Ba2SrAl2AsP3 (Cm)

This crystal was derived from Ba2SrIn2As4 (C2/m) by replacing 75% of the As by P in an ordered pattern, then replacing In by Al.

How was it computed?
The geometry is from r2SCAN (our DFT code, 500 eV cutoff) under symmetry constraints. Values from the hybrid HSE06 (our DFT code), PBEsol (our DFT code) and the machine-learned potential SevenNet-0 follow a separate relaxation.

Computing times, on virtual CPUs of a shared Intel Xeon server
Method | k-points | One run
r2SCAN (our DFT code) | 8×5×8 | 3.2 min on 2 CPUs
PBEsol (our DFT code) | 8×5×8 | 3.9 min on 1 CPU
MS1 (VASP) | 8×5×8 | not given
HSE06 (our DFT code) | 8×5×8 | 1.7 min on 8 CPUs
SevenNet-0 | n/a | under 1 s on 1 CPU
One run is the wall time to compute the 9-atom cell from scratch, at fixed geometry with those k-points, plus any analysis of its bands, orbitals and charges, which differs between methods.

The formation energy's elemental references include orthorhombic P.

Where are the atoms?
The crystal is monoclinic (Cm). Its primitive cell in extended XYZ format, in Å:
9
Lattice="0 4.1012 0 -2.6329 0 7.4185 8.0545 -2.0506 -0.2559" pbc="T T T"
P 2.99 0 1.144
P 2.43 2.051 6.05
P 6.874 0 1.646
As -1.484 2.051 5.477
Sr 8.038 2.051 -0.228
Al 5.203 0 0.044
Al 0.24 2.051 7.15
Ba 0.575 0 3.974
Ba 4.874 2.051 3.138

What does the calculation predict?
Property | r2SCAN | HSE06 | PBEsol | SevenNet-0
Band gap (eV) | 0.55 | 0.84 | 0.07 | n/a
Formation energy (eV/atom) | −1.154 | −1.094 | −0.979 | −1.000
Volume per atom (Å³) | 26.92 | 26.80 | 25.81 | 27.21
Bulk modulus (GPa) | n/a | n/a | n/a | 36
Harmonic-mean electron mass (m_e) | 0.357 | 0.342 | n/a | n/a

In r2SCAN the gap is indirect; the valence edge is mainly As p and P p; the conduction edge is mainly Ba d and Al p.

What is known of its stability?
At 0 K, SevenNet-0 finds no imaginary vibration in a supercell of 18 atoms.